Relaxed structures: Au2In2Bi

Films of Au2In2Bi with (100) faces were cut to different thicknesses. Each has the bulk's composition, and bare surfaces. Indices refer to the conventional cell of the ordered crystal (Cmc21). The in-plane lattice was held at the bulk's, and all atoms relaxed.

Au2In2Bi (Cmc21), relaxed in PBEsol:
{"group": "Cmc2_1", "cell": {"a": 4.198, "b": 19.039, "c": 5.768}, "sites": [["Au", "4a", 0, 0.1505, 0.9995], ["Au", "4a", 0, 0.3286, 0.8348], ["Bi", "4a", 0, 0.0868, 0.5476], ["In", "4a", 0, 0.2748, 0.2878], ["In", "4a", 0, 0.4549, 0.5376]]}

The (100) surface of Au2In2Bi (Cmc21), 6.4 Å film, relaxed in r2SCAN:
30
Lattice="6.004 0 0 0 19.3456 0 0 0 17.279" pbc="T T F"
Bi 0.844 6.234 5.976
Bi 3.846 13.111 5.976
In 3.938 3.822 6.201
In 0.936 15.523 6.201
In 5.816 0.945 6.437
In 2.814 18.401 6.437
Au 1.154 3.537 6.882
Au 4.156 15.809 6.882
Au 4.407 6.399 7.223
Au 1.405 12.946 7.223
Bi 2.438 1.561 8.64
Au 5.061 2.693 8.64
In 2.131 5.612 8.64
Au 0.528 7.939 8.64
In 3.286 8.712 8.64
In 0.284 10.634 8.64
Au 3.53 11.406 8.64
In 5.133 13.733 8.64
Au 2.059 16.652 8.64
Bi 5.44 17.785 8.64
Au 4.407 6.399 10.056
Au 1.405 12.946 10.056
Au 1.154 3.537 10.397
Au 4.156 15.809 10.397
In 5.816 0.945 10.842
In 2.814 18.401 10.842
In 3.938 3.822 11.078
In 0.936 15.523 11.078
Bi 0.844 6.234 11.303
Bi 3.846 13.111 11.303

The (100) surface of Au2In2Bi (Cmc21), 6.4 Å film, relaxed in PBEsol:
30
Lattice="5.779 0 0 0 19.0523 0 0 0 17.279" pbc="T T F"
Bi 0.866 6.197 6.029
Bi 3.755 12.855 6.029
In 5.739 0.809 6.147
In 2.85 18.243 6.147
In 3.876 3.68 6.388
In 0.986 15.373 6.388
Au 1.046 3.402 6.744
Au 3.935 15.65 6.744
Au 4.074 6.387 7.118
Au 1.185 12.665 7.118
Bi 2.344 1.291 8.64
Au 5.065 2.216 8.64
In 2 5.289 8.64
Au 0.377 7.711 8.64
In 3.06 8.594 8.64
In 0.17 10.458 8.64
Au 3.267 11.342 8.64
In 4.89 13.763 8.64
Au 2.176 16.836 8.64
Bi 5.234 17.761 8.64
Au 4.074 6.387 10.161
Au 1.185 12.665 10.161
Au 1.046 3.402 10.535
Au 3.935 15.65 10.535
In 3.876 3.68 10.891
In 0.986 15.373 10.891
In 5.739 0.809 11.132
In 2.85 18.243 11.132
Bi 0.866 6.197 11.25
Bi 3.755 12.855 11.25

The (100) surface of Au2In2Bi (Cmc21), 8.6 Å film, relaxed in r2SCAN:
40
Lattice="6.004 0 0 0 19.3456 0 0 0 19.4186" pbc="T T F"
In 0.391 1.091 6.044
In 3.393 18.254 6.044
Bi 0.625 7.844 6.605
Bi 3.627 11.502 6.605
In 4.913 4.199 6.908
Au 2.87 6.076 6.94
Au 5.872 13.27 6.94
In 1.911 15.147 6.908
Au 1.728 3.447 6.955
Au 4.73 15.899 6.955
In 3.336 8.762 8.027
In 0.334 10.584 8.027
Bi 3.221 1.308 8.285
Bi 0.219 18.038 8.285
Au 5.136 6.742 8.814
Au 2.134 12.603 8.814
Au 5.866 2.202 8.912
Au 2.864 17.144 8.912
In 1.422 5.268 9.176
In 4.424 14.077 9.176
In 4.424 4.405 10.243
In 1.422 14.941 10.243
Au 2.864 7.471 10.506
Au 5.866 11.874 10.506
Au 2.134 2.93 10.604
Au 5.136 16.415 10.604
Bi 0.219 8.365 11.133
Bi 3.221 10.981 11.133
In 0.334 0.911 11.392
In 3.336 18.435 11.392
Au 5.872 3.597 12.479
In 1.911 5.474 12.51
Au 4.73 6.226 12.463
Au 1.728 13.12 12.463
In 4.913 13.871 12.51
Au 2.87 15.749 12.479
Bi 3.627 1.829 12.813
Bi 0.625 17.517 12.813
In 3.393 8.581 13.375
In 0.391 10.764 13.375

The (100) surface of Au2In2Bi (Cmc21), 8.6 Å film, relaxed in PBEsol:
40
Lattice="5.779 0 0 0 19.0523 0 0 0 19.4186" pbc="T T F"
In 0.523 1.094 5.953
In 3.413 17.958 5.953
Bi 0.395 7.541 6.513
Bi 3.285 11.511 6.513
Au 2.817 6.11 6.855
Au 5.706 12.943 6.855
Au 1.749 3.478 7.026
In 4.697 4.047 6.953
In 1.807 15.006 6.953
Au 4.638 15.574 7.026
In 3.104 8.732 7.995
In 0.215 10.321 7.995
Bi 3.003 1.11 8.358
Bi 0.113 17.942 8.358
Au 4.874 6.589 8.847
Au 1.984 12.463 8.847
Au 5.709 2.006 8.858
Au 2.82 17.046 8.858
In 1.531 5.378 9.203
In 4.421 13.674 9.203
In 4.421 4.148 10.216
In 1.531 14.904 10.216
Au 1.984 2.937 10.571
Au 2.82 7.52 10.56
Au 5.709 11.532 10.56
Au 4.874 16.115 10.571
Bi 0.113 8.416 11.06
Bi 3.003 10.637 11.06
In 0.215 0.795 11.424
In 3.104 18.258 11.424
Au 4.638 6.048 12.392
Au 1.749 13.004 12.392
In 1.807 5.479 12.466
In 4.697 13.573 12.466
Au 5.706 3.416 12.564
Au 2.817 15.636 12.564
Bi 3.285 1.985 12.906
Bi 0.395 17.067 12.906
In 3.413 8.432 13.466
In 0.523 10.621 13.466
